Relaxed structures: InGaS2

One point defect at a time was put into InGaS2: Ga-on-In antisite; H interstitial. The perfect cell has 32 atoms. Its lattice was held, and the atoms relaxed.

A neutral Ga-on-In antisite in InGaS2 (P-6m2), 32-atom cell, relaxed in PBE+D3(BJ) (GPAW):
{"group": "P3m1", "cell": {"a": 7.466, "c": 15.829}, "sites": [["Ga", "1a", 0, 0, 0.0917], ["Ga", "1c", "2/3", "1/3", 0.4219], ["Ga", "1c", "2/3", "1/3", 0.5773], ["Ga", "3d", 0.1666, 0.3333, 0.5773], ["Ga", "3d", 0.1667, 0.3334, 0.4222], ["In", "1a", 0, 0, 0.9241], ["In", "3d", 0.5009, 0.0018, 0.9116], ["In", "3d", 0.502, 0.0041, 0.0865], ["S", "1a", 0, 0, 0.3569], ["S", "1a", 0, 0, 0.6426], ["S", "1c", "2/3", "1/3", 0.1691], ["S", "1c", "2/3", "1/3", 0.8307], ["S", "3d", 0.0001, 0.5001, 0.6427], ["S", "3d", 0.0004, 0.5002, 0.3566], ["S", "3d", 0.1601, 0.3201, 0.1621], ["S", "3d", 0.1626, 0.3252, 0.8362]]}

A neutral H interstitial in InGaS2 (P-6m2), 32-atom cell, spin-polarized, relaxed in PBE+D3(BJ) (GPAW):
{"group": "P3m1", "cell": {"a": 7.466, "c": 15.829}, "sites": [["Ga", "1a", 0, 0, 0.4234], ["Ga", "1a", 0, 0, 0.5793], ["Ga", "3d", 0.5032, 0.0064, 0.5816], ["Ga", "3d", 0.5191, 0.0383, 0.4279], ["H", "1b", "1/3", "2/3", 0.2907], ["In", "1b", "1/3", "2/3", 0.0846], ["In", "1b", "1/3", "2/3", 0.91], ["In", "3d", 0.3327, 0.1663, 0.0895], ["In", "3d", 0.3335, 0.1668, 0.914], ["S", "1a", 0, 0, 0.17], ["S", "1a", 0, 0, 0.8342], ["S", "1b", "1/3", "2/3", 0.3773], ["S", "1b", "1/3", "2/3", 0.6415], ["S", "3d", 0.0038, 0.5019, 0.1689], ["S", "3d", 0.3301, 0.165, 0.3544], ["S", "3d", 0.3308, 0.1654, 0.6463], ["S", "3d", 0.5012, 0.0025, 0.8327]]}
